Relaxed structures: NiAl

A uniaxial stress strained NiAl along [001]. Positive strain is tensile. The atoms and the rest of the lattice relaxed, so that the only stress is the imposed one.

NiAl (Pm-3m), -0.8% uniaxial strain along [001], relaxed in PBE (VASP):
{"group": "P4/mmm", "cell": {"a": 2.902, "c": 2.87}, "sites": [["Al", "1d", 0.5, 0.5, 0.5], ["Ni", "1a", 0, 0, 0]]}

NiAl (Pm-3m), -1.6% uniaxial strain along [001], relaxed in PBE (VASP):
{"group": "P4/mmm", "cell": {"a": 2.912, "c": 2.846}, "sites": [["Al", "1d", 0.5, 0.5, 0.5], ["Ni", "1a", 0, 0, 0]]}

NiAl (Pm-3m), -2.4% uniaxial strain along [001], relaxed in PBE (VASP):
{"group": "P4/mmm", "cell": {"a": 2.922, "c": 2.823}, "sites": [["Al", "1d", 0.5, 0.5, 0.5], ["Ni", "1a", 0, 0, 0]]}

NiAl (Pm-3m), -2.4% uniaxial strain along [001], other dimensions held, relaxed in PBE (VASP):
{"group": "P4/mmm", "cell": {"a": 2.893, "c": 2.823}, "sites": [["Al", "1d", 0.5, 0.5, 0.5], ["Ni", "1a", 0, 0, 0]]}
